Relaxed structures: PbCdH4

Hydrostatic pressure was applied to PbCdH4. The atoms and the lattice relaxed at each pressure.

PbCdH4 (P4/mmm), at 2 GPa, relaxed in PBE (VASP):
{"group": "P4/mmm", "cell": {"a": 3.722, "c": 5.323}, "sites": [["Cd", "1a", 0, 0, 0], ["H", "4i", 0, 0.5, 0.2326], ["Pb", "1d", 0.5, 0.5, 0.5]]}

PbCdH4 (P4/mmm), at 4 GPa, relaxed in PBE (VASP):
{"group": "P4/mmm", "cell": {"a": 3.68, "c": 5.273}, "sites": [["Cd", "1a", 0, 0, 0], ["H", "4i", 0, 0.5, 0.2322], ["Pb", "1d", 0.5, 0.5, 0.5]]}

PbCdH4 (P4/mmm), at 6 GPa, relaxed in PBE (VASP):
{"group": "P4/mmm", "cell": {"a": 3.643, "c": 5.233}, "sites": [["Cd", "1a", 0, 0, 0], ["H", "4i", 0, 0.5, 0.2319], ["Pb", "1d", 0.5, 0.5, 0.5]]}

PbCdH4 (P4/mmm), at 8 GPa, relaxed in PBE (VASP):
{"group": "P4/mmm", "cell": {"a": 3.609, "c": 5.198}, "sites": [["Cd", "1a", 0, 0, 0], ["H", "4i", 0, 0.5, 0.2315], ["Pb", "1d", 0.5, 0.5, 0.5]]}
